Relaxed structures: MgCuPCl

In MgCuPCl, every Cl atom was replaced by Br or I. Each began in the structure of MgCuPCl, and the atoms and the lattice relaxed within its symmetry.

MgCuPCl (R3m), unstable to distortion according to a learned potential, relaxed in PBE+D3(BJ) (GPAW):
{"group": "R3m", "cell": {"a": 3.649, "c": 19.6}, "sites": [["Cl", "3a", 0, 0, 0.2689], ["Cu", "3a", 0, 0, 0.4625], ["Mg", "3a", 0, 0, 0.007], ["P", "3a", 0, 0, 0.7616]]}

MgCuPBr (R3m), held on the lattice of MgCuPCl, relaxed in PBE+D3(BJ) (GPAW):
{"group": "R3m", "cell": {"a": 3.65, "c": 19.599}, "sites": [["Br", "3a", 0, 0, 0.2621], ["Cu", "3a", 0, 0, 0.4645], ["Mg", "3a", 0, 0, 0.0108], ["P", "3a", 0, 0, 0.7625]]}
